Relaxed structures: ZrGeO4

Films of ZrGeO4 with (100) faces were cut to different thicknesses. Each has the bulk's composition, and bare surfaces. Indices refer to the conventional cell of the ordered crystal (I-4m2). The in-plane lattice was held at the bulk's, and all atoms relaxed.

The (100) surface of ZrGeO4 (I-4m2), 3.8 Å film, relaxed in PBEsol (GPAW):
12
Lattice="3.814 0 0 0 10.2357 0 0 0 14.9094" pbc="T T F"
O 1.907 3.608 5.917
O 0 9.392 6.426
O 0 5.58 6.704
Ge 1.907 5.146 6.881
O 1.907 6.988 7.134
Zr 0 7.67 7.334
Zr 1.907 2.552 7.575
O 0 1.87 7.776
Ge 0 0.029 8.029
O 1.907 0.462 8.206
O 1.907 4.274 8.484
O 0 8.726 8.992

The (100) surface of ZrGeO4 (I-4m2), 5.7 Å film, relaxed in PBEsol (GPAW):
18
Lattice="3.814 0 0 0 10.2357 0 0 0 16.8189" pbc="T T F"
O 1.907 7.037 6.064
O 0 5.496 6.214
O 1.907 3.4 6.482
Ge 1.907 5.158 6.576
Zr 0 7.648 6.551
O 0 9.568 6.869
Ge 0 0.253 8.409
O 1.907 0.621 8.409
O 0 2.089 8.409
Zr 1.907 2.767 8.409
O 1.907 5.048 8.409
O 0 7.291 8.409
O 0 9.568 9.95
Ge 1.907 5.158 10.243
O 1.907 3.4 10.337
Zr 0 7.648 10.268
O 0 5.496 10.605
O 1.907 7.037 10.754

The (100) surface of ZrGeO4 (I-4m2), 7.6 Å film, relaxed in PBEsol (GPAW):
24
Lattice="3.814 0 0 0 10.2357 0 0 0 18.7283" pbc="T T F"
O 1.907 7.036 6.269
O 1.907 3.5 6.38
O 0 9.686 6.536
O 0 5.571 6.654
Zr 0 7.735 6.677
Ge 1.907 5.21 6.836
O 0 1.881 8.148
Zr 1.907 2.55 8.14
Ge 0 0.006 8.277
O 1.907 0.369 8.289
O 1.907 4.737 8.606
O 0 8.016 8.556
O 0 9.855 10.122
O 1.907 2.898 10.173
O 0 5.487 10.439
Ge 1.907 5.124 10.451
O 1.907 6.999 10.58
Zr 0 7.668 10.588
Ge 0 0.092 11.892
O 1.907 0.453 12.075
Zr 1.907 2.617 12.051
O 1.907 4.568 12.193
O 0 8.618 12.349
O 0 1.919 12.459
